Trigonal CdZn5Se3Te3 from first principles

The starting structure is that of ZnTe (P6_3mc), with 1/6 of the Zn replaced by Cd and 1/2 of the Te replaced by Se in one ordered arrangement.

Our DFT code relaxed the cell in PBEsol, with our DFT code's soft PAW datasets, plane waves to 420 eV, Gaussian smearing of 0.02 eV. That geometry also served for the hybrid HSEsol (our DFT code). A copy was also relaxed with PBE+U (VASP; U = 7.5 eV on Zn d).

Computing times, on virtual CPUs of a shared Intel Xeon (Granite Rapids) server
Method | k-points | One run
PBEsol (our DFT code) | 7×7×1 | 85 s on 1 CPU
PBE+U (VASP) | 7×7×1 | not given
r2SCAN+rVV10 (our DFT code) | 7×7×1 | 81 s on 1 CPU
HSEsol (our DFT code) | 4×4×1 | 1.9 min on 4 CPUs
One run is the wall time to compute the 12-atom cell from scratch, at fixed geometry with those k-points, plus any analysis of its bands, orbitals and charges, which differs between methods.

Spin-orbit coupling is left out of the properties listed below, though the crystal holds Te.

The crystal is trigonal (P3m1). Its primitive cell in POSCAR format:
CdZn5Se3Te3
1.0
2.0851 -3.6115 0
2.0851 3.6115 0
0 0 20.7307
Zn Se Cd Te
5 3 1 3
Direct
0.3333 0.6667 0.0159
0 0 0.1687
0.3333 0.6667 0.3419
0 0 0.4947
0.3333 0.6667 0.6475
0.3333 0.6667 0.1336
0.3333 0.6667 0.4596
0 0 0.6129
0 0 0.8361
0 0 0.2955
0.3333 0.6667 0.774
0 0 0.9695

Cd has 4 Te at 2.73 to 2.77 Å.

Property | Method and value
Band gap (eV) | PBEsol gives 0.04, HSEsol gives 0.89
Formation energy (eV/atom) | PBEsol gives −0.477
Volume per atom (Å³) | PBEsol gives 26.02, PBE+U gives 26.99
Bulk modulus (GPa) | PBEsol gives 53
Shear modulus (GPa) | PBEsol gives 21
Debye temperature from elasticity (K) | PBEsol gives 216

The PBEsol gap is so narrow that the bands may be crossed or inverted. r2SCAN+rVV10 in our DFT code disagrees on the formation energy, giving −0.616 eV/atom.

At 0 K, PBEsol finds no imaginary vibration at the zone centre, though the machine-learned potential PET-OMAD-S+D3(BJ) finds a vibration that is very soft or unstable.